Relaxed structures: Be2CdHgSe4

In Be2CdHgSe4, every Cd atom was replaced by Mg or Zn. Each began in the structure of Be2CdHgSe4, and the atoms and the lattice relaxed within its symmetry.

Be2CdHgSe4 (I-4), relaxed in WC (GPAW):
{"group": "I-4", "cell": {"a": 5.694, "c": 10.809}, "sites": [["Be", "2a", 0, 0, 0], ["Be", "2d", 0, 0.5, 0.75], ["Cd", "2c", 0, 0.5, 0.25], ["Hg", "2b", 0, 0, 0.5], ["Se", "8g", 0.1896, 0.7528, 0.8737]]}

Be2MgHgSe4 (I-4), relaxed in PBEsol (our DFT code):
{"group": "I-4", "cell": {"a": 5.661, "c": 10.682}, "sites": [["Be", "2a", 0, 0, 0], ["Be", "2d", 0, 0.5, 0.75], ["Hg", "2b", 0, 0, 0.5], ["Mg", "2c", 0, 0.5, 0.25], ["Se", "8g", 0.1935, 0.7568, 0.8716]]}

Be2MgHgSe4 (I-4), relaxed in WC (GPAW):
{"group": "I-4", "cell": {"a": 5.677, "c": 10.705}, "sites": [["Be", "2a", 0, 0, 0], ["Be", "2d", 0, 0.5, 0.75], ["Hg", "2b", 0, 0, 0.5], ["Mg", "2c", 0, 0.5, 0.25], ["Se", "8g", 0.1937, 0.7573, 0.8713]]}

Be2ZnHgSe4 (I-4), relaxed in PBEsol (our DFT code):
{"group": "I-4", "cell": {"a": 5.54, "c": 10.749}, "sites": [["Be", "2a", 0, 0, 0], ["Be", "2d", 0, 0.5, 0.75], ["Hg", "2b", 0, 0, 0.5], ["Se", "8g", 0.2028, 0.7647, 0.8686], ["Zn", "2c", 0, 0.5, 0.25]]}

Be2ZnHgSe4 (I-4), relaxed in WC (GPAW):
{"group": "I-4", "cell": {"a": 5.554, "c": 10.775}, "sites": [["Be", "2a", 0, 0, 0], ["Be", "2d", 0, 0.5, 0.75], ["Hg", "2b", 0, 0, 0.5], ["Se", "8g", 0.2031, 0.7653, 0.8683], ["Zn", "2c", 0, 0.5, 0.25]]}

Be2MgHgSe4 (I-4), held on the lattice of Be2CdHgSe4, relaxed in r2SCAN (our DFT code):
{"group": "I-4", "cell": {"a": 5.737, "c": 10.821}, "sites": [["Be", "2a", 0, 0, 0], ["Be", "2d", 0, 0.5, 0.75], ["Hg", "2b", 0, 0, 0.5], ["Mg", "2c", 0, 0.5, 0.25], ["Se", "8g", 0.1952, 0.7578, 0.8712]]}

Be2MgHgSe4 (I-4), held on the lattice of Be2CdHgSe4, relaxed in PBEsol (our DFT code):
{"group": "I-4", "cell": {"a": 5.681, "c": 10.783}, "sites": [["Be", "2a", 0, 0, 0], ["Be", "2d", 0, 0.5, 0.75], ["Hg", "2b", 0, 0, 0.5], ["Mg", "2c", 0, 0.5, 0.25], ["Se", "8g", 0.1938, 0.7566, 0.8717]]}

Be2MgHgSe4 (I-4), held on the lattice of Be2CdHgSe4, relaxed in WC (GPAW):
{"group": "I-4", "cell": {"a": 5.694, "c": 10.809}, "sites": [["Be", "2a", 0, 0, 0], ["Be", "2d", 0, 0.5, 0.75], ["Hg", "2b", 0, 0, 0.5], ["Mg", "2c", 0, 0.5, 0.25], ["Se", "8g", 0.194, 0.7572, 0.8715]]}
